Crystal record: Hf3Zr3AuSn (R3)

This crystal was modelled from Zr6AuSn (Pm-3) by replacing 50% of the Zr by Hf in an ordered pattern.

Method
Structure relaxed by r2SCAN in a DFT program. Relaxed separately: the hybrid HSE06 and PBEsol.

Computing times, on virtual CPUs of a shared Intel Xeon server
Method | k-points | One run
r2SCAN | 6×6×6 | 3.6 min on 1 CPU
PBEsol | 6×6×6 | 2.4 min on 1 CPU
r2SCAN+SOC | 6×6×6 | 6 min on 2 CPUs
HSE06 | 5×5×5 | 2.6 min on 4 CPUs
One run is the wall time to compute the 8-atom cell from scratch, at fixed geometry with those k-points, plus any analysis of its bands, orbitals and charges, which differs between methods.

HSE06 tends to make a metal's bands too wide and its moments too large, so a GGA is often nearer to measurement. The density of states is a broadened average over interpolated bands, and can be 20% or more from the value at the Fermi level itself.

Structure
data_Hf3Zr3AuSn
_symmetry_space_group_name_H-M 'R3'
_symmetry_Int_Tables_number 146
_cell_length_a 7.824
_cell_length_b 7.824
_cell_length_c 9.583
_cell_angle_alpha 90
_cell_angle_beta 90
_cell_angle_gamma 120
loop_
_atom_site_label
_atom_site_fract_x
_atom_site_fract_y
_atom_site_fract_z
Hf1 0.25 0.2477 0.2482
Zr1 0.4139 0.0846 0.0845
Sn1 0 0 0.5001
Au1 0 0 0.0017

Stability
At 0 K, r2SCAN finds no imaginary vibration at the zone centre. Its r2SCAN energy of mixing from Zr6AuSn and Hf6AuSn in the Pm-3 structure is +5 meV/atom.

Properties
Property | Method and value
Formation energy (eV/atom) | r2SCAN gives −0.345, HSE06 gives −0.316, PBEsol gives −0.374
Volume per atom (Å³) | r2SCAN gives 21.17, HSE06 gives 21.26, PBEsol gives 20.51
Bulk modulus (GPa) | PBEsol gives 125
Density of states within 0.4 eV of E_F (states/eV per atom) | r2SCAN gives 0.78, HSE06 gives 0.59, PBEsol gives 0.81
Shear modulus (GPa) | PBEsol gives 68
Debye temperature from elasticity (K) | PBEsol gives 296

It has no band gap in r2SCAN, and the states at the Fermi level are mainly Zr d and Hf d. It has none in HSE06 either.